Relaxed structures: CdI2

In CdI2, one I atom in 16 (site 1 of 2) was replaced by S, Se or Te. All runs used one cell of 24 atoms, in which the atoms and the lattice relaxed.

S substituting for I (site 1 of 2) in CdI2 (P63mc), 1 in 16, spin-polarized, relaxed in PBE+D3(BJ) (VASP):
{"group": "P3m1", "cell": {"a": 8.437, "c": 13.475}, "sites": [["Cd", "1b", "1/3", "2/3", 0.9935], ["Cd", "1c", "2/3", "1/3", 0.4987], ["Cd", "3d", 0.1587, 0.3175, 0.5106], ["Cd", "3d", 0.3335, 0.1668, 0], ["I", "1a", 0, 0, 0.1287], ["I", "1b", "1/3", "2/3", 0.3861], ["I", "1c", "2/3", "1/3", 0.8727], ["I", "3d", 0.0041, 0.502, 0.1278], ["I", "3d", 0.1644, 0.3287, 0.8682], ["I", "3d", 0.3361, 0.168, 0.3694], ["I", "3d", 0.5026, 0.0053, 0.6322], ["S", "1a", 0, 0, 0.5961]]}

Se substituting for I (site 1 of 2) in CdI2 (P63mc), 1 in 16, spin-polarized, relaxed in PBE+D3(BJ) (VASP):
{"group": "P3m1", "cell": {"a": 8.415, "c": 13.595}, "sites": [["Cd", "1b", "1/3", "2/3", 0.9946], ["Cd", "1c", "2/3", "1/3", 0.4988], ["Cd", "3d", 0.1583, 0.3165, 0.5075], ["Cd", "3d", 0.3334, 0.1667, 0.9994], ["I", "1a", 0, 0, 0.1274], ["I", "1b", "1/3", "2/3", 0.3854], ["I", "1c", "2/3", "1/3", 0.8724], ["I", "3d", 0.0031, 0.5016, 0.1268], ["I", "3d", 0.1651, 0.3302, 0.8688], ["I", "3d", 0.3366, 0.1683, 0.3693], ["I", "3d", 0.5021, 0.0041, 0.631], ["Se", "1a", 0, 0, 0.613]]}

Te substituting for I (site 1 of 2) in CdI2 (P63mc), 1 in 16, spin-polarized, relaxed in PBE+D3(BJ) (VASP):
{"group": "P3m1", "cell": {"a": 8.436, "c": 13.663}, "sites": [["Cd", "1b", "1/3", "2/3", 0.9981], ["Cd", "1c", "2/3", "1/3", 0.4988], ["Cd", "3d", 0.1607, 0.3214, 0.5022], ["Cd", "3d", 0.3335, 0.1667, 0.9996], ["I", "1a", 0, 0, 0.1267], ["I", "1b", "1/3", "2/3", 0.3817], ["I", "1c", "2/3", "1/3", 0.8728], ["I", "3d", 0.0014, 0.5007, 0.1268], ["I", "3d", 0.1663, 0.3326, 0.871], ["I", "3d", 0.3371, 0.1686, 0.3691], ["I", "3d", 0.5016, 0.0032, 0.6292], ["Te", "1a", 0, 0, 0.6285]]}
